Relaxed structures: FeCoNi2

Films of FeCoNi2 with (110) faces were cut to different thicknesses. Each has the bulk's composition, and bare surfaces. Indices refer to the conventional cell of the ordered crystal (Pmmm). On the tetragonal axes of the simpler crystal in which Fe and Co aren't told apart, (110) is of the type {101}. The in-plane lattice was held at the bulk's, and all atoms relaxed.

The (110) surface of FeCoNi2 (Pmmm), 4.0 Å film, spin-polarized, relaxed in PBEsol (VASP):
8
Lattice="4.8908 0 0 0 4.3075 0 0 0 15.011" pbc="T T F"
Fe 2.445 0.822 6.528
Ni 1.214 2.97 6.534
Ni 3.677 2.97 6.534
Co 0 0.789 6.569
Co 0 3.677 8.442
Ni 1.214 1.496 8.477
Ni 3.677 1.496 8.477
Fe 2.445 3.644 8.483

The (110) surface of FeCoNi2 (Pmmm), 6.0 Å film, spin-polarized, relaxed in PBEsol (VASP):
12
Lattice="4.8908 0 0 0 4.3075 0 0 0 17.022" pbc="T T F"
Fe 2.445 0.835 6.497
Ni 1.205 2.983 6.538
Ni 3.686 2.983 6.538
Co 0 0.802 6.553
Ni 1.214 1.541 8.511
Ni 3.677 1.541 8.511
Co 0 3.695 8.511
Fe 2.445 3.695 8.511
Ni 1.205 0.099 10.484
Ni 3.686 0.099 10.484
Fe 2.445 2.248 10.525
Co 0 2.28 10.469

The (110) surface of FeCoNi2 (Pmmm), 8.0 Å film, spin-polarized, relaxed in PBEsol (VASP):
16
Lattice="4.8908 0 0 0 4.3075 0 0 0 19.033" pbc="T T F"
Fe 2.445 0.844 6.505
Ni 1.205 2.984 6.537
Ni 3.685 2.984 6.537
Co 0 0.798 6.562
Ni 1.21 1.545 8.521
Ni 3.681 1.545 8.521
Co 0 3.707 8.482
Fe 2.445 3.699 8.487
Ni 1.21 0.154 10.512
Ni 3.681 0.154 10.512
Fe 2.445 2.307 10.546
Co 0 2.299 10.551
Co 0 0.901 12.471
Fe 2.445 0.855 12.528
Ni 1.205 3.022 12.496
Ni 3.685 3.022 12.496
